Computed properties of Mn5Sn6 (Immm)

Mn5Sn6 was modelled from Mn5Ga6 (Immm) by replacing Ga by Sn.

Our DFT code relaxed the cell in PBEsol, with our DFT code's soft PAW datasets, plane waves to 420 eV, Gaussian smearing of 0.1 eV. That geometry also served for the hybrid HSE03 (our DFT code).

Computing times, on virtual CPUs of a shared AMD EPYC server
Method | k-points | One run
PBEsol (our DFT code) | 8×8×8 | 2.1 min on 2 CPUs
r2SCAN (our DFT code) | 8×8×8 | 2.4 min on 2 CPUs
TASK (VASP) | 8×8×8 | not given
HSE03 (our DFT code) | 8×8×8 | 3.2 min on 16 CPUs
PBEsol+DMFT (w2dynamics) | 8×8×8 | not given
One run is the wall time to compute the 11-atom cell from scratch, at fixed geometry with those k-points, plus any analysis of its bands, orbitals and charges, which differs between methods. DMFT's k-points and times are for primitive cells, which can have fewer atoms, and one run covers its bands and all the iterations of its loop.

The formation energy's elemental references include antiferromagnetic fcc Mn. HSE03 tends to make a metal's bands too wide and its moments too large, so a GGA is often nearer to measurement. HSE03 is the screened hybrid HSE with about the range that was first printed for it, which is shorter than HSE06's. The density of states is a broadened average over interpolated bands, and can be 20% or more from the value at the Fermi level itself. Bulk Mn5Sn6 was computed with parallel spins. At its relaxed geometry under PBEsol, the lower of two antiparallel starts ends about 25 meV per magnetic atom lower, so the moment, gap and stability given are not the ground state's.

The crystal is orthorhombic (Immm). Its primitive cell in JSON:
{"lattice_angstrom": [[-4.415, 0.0, 0.0], [0.0, 7.2578, 0.0], [2.2075, -3.6289, -6.2034]], "species": ["Mn", "Mn", "Mn", "Mn", "Mn", "Sn", "Sn", "Sn", "Sn", "Sn", "Sn"], "fractional": [[0.0, 0.0, 0.0], [0.6816, 0.6816, 0.3632], [0.3184, 0.3184, 0.6368], [0.3335, 0.8335, 0.667], [0.6665, 0.1665, 0.333], [0.5, 0.7322, 0.0], [0.5, 0.2678, 0.0], [0.8372, 0.097, 0.6745], [0.1628, 0.903, 0.3255], [0.8372, 0.5775, 0.6745], [0.1628, 0.4225, 0.3255]]}

At 0 K, PBEsol finds it unstable in this magnetic order. In PBEsol it is unstable against its elements.

Property | PBEsol | HSE03
Formation energy (eV/atom) | 0.248 | n/a
Spin moment per atom (μB) | 1.25 | 1.71
Volume per atom (Å³) | 18.07 | n/a
Density of states within 0.4 eV of E_F (states/eV per atom) | 0.84 | 0.52

It has no band gap in PBEsol, and the states at the Fermi level are mainly Mn d. It has none in HSE03 either. The machine-learned potential MACE-MPA-0 has no result, as it relaxes the crystal to another structure. Dynamical mean-field theory (PBEsol+DMFT in w2dynamics; U = 6 eV and J = 0.76 eV on Mn d) describes the paramagnet at 600 K. Such results depend on U and J. The paramagnet is a bad metal, in which d electrons of Mn scatter too strongly to form quasiparticles, so it has no mass enhancement. It has unscreened d moments of up to 3.1 μB.